Computed properties of Mg5Ag6In (Immm)

The starting structure is a calculated one from the Alexandria database (agm006096779).

Our DFT code relaxed the cell in r2SCAN, with our DFT code's soft PAW datasets, plane waves to 500 eV, Gaussian smearing of 0.1 eV. A copy was also relaxed with the hybrid HSE06 (our DFT code), PBEsol (our DFT code) and the machine-learned potential PET-MAD-S 1.6.

Computing times, on virtual CPUs of a shared Intel Xeon server
Method | k-points | One run
r2SCAN (our DFT code) | 7×7×7 | 3.5 min on 1 CPU
PBEsol (our DFT code) | 7×7×7 | 2.3 min on 1 CPU
MS0 (VASP) | 7×7×7 | not given
r2SCAN+SOC (our DFT code) | 7×7×7 | 2 min on 4 CPUs
HSE06 (our DFT code) | 7×7×7 | 70 s on 16 CPUs
HISS (our DFT code) | 7×7×7 | 79 s on 16 CPUs
PET-MAD-S 1.6 | n/a | under 1 s on 1 CPU
One run is the wall time to compute the 12-atom cell from scratch, at fixed geometry with those k-points, plus any analysis of its bands, orbitals and charges, which differs between methods.

HSE06 tends to make a metal's bands too wide and its moments too large, so a GGA is often nearer to measurement. The density of states is a broadened average over interpolated bands, and can be 20% or more from the value at the Fermi level itself.

{"space_group": "Immm (No. 71)", "abc_angstrom": [4.63, 6.79, 13.924], "angles": [90, 90, 90], "sites": [["Mg", "2a", 0, 0, 0], ["Mg", "4i", 0, 0, 0.335], ["Mg", "4j", 0.5, 0, 0.168], ["Ag", "4h", 0.5, 0.238, 0], ["Ag", "8l", 0, 0.2442, 0.1698], ["In", "2d", 0, 0.5, 0]]}

Formation energy (eV/atom): r2SCAN gives −0.195, HSE06 gives −0.220, PBEsol gives −0.230, PET-MAD-S 1.6 gives −0.203
Volume per atom (Å³): r2SCAN gives 18.24, HSE06 gives 18.61, PBEsol gives 17.88, PET-MAD-S 1.6 gives 18.24
Bulk modulus (GPa): r2SCAN gives 74, PBEsol gives 76, PET-MAD-S 1.6 gives 67
Density of states within 0.4 eV of E_F (states/eV per atom): r2SCAN gives 0.25, HSE06 gives 0.23, PBEsol gives 0.26
Shear modulus (GPa): r2SCAN gives 27, PET-MAD-S 1.6 gives 28
Debye temperature from elasticity (K): r2SCAN gives 256, PET-MAD-S 1.6 gives 258
Highest phonon at Γ (cm⁻¹): PBEsol gives 257, PET-MAD-S 1.6 gives 245

It has no band gap in r2SCAN. It has none in HSE06 or HISS either.

At 0 K, PBEsol finds no imaginary vibration at the zone centre.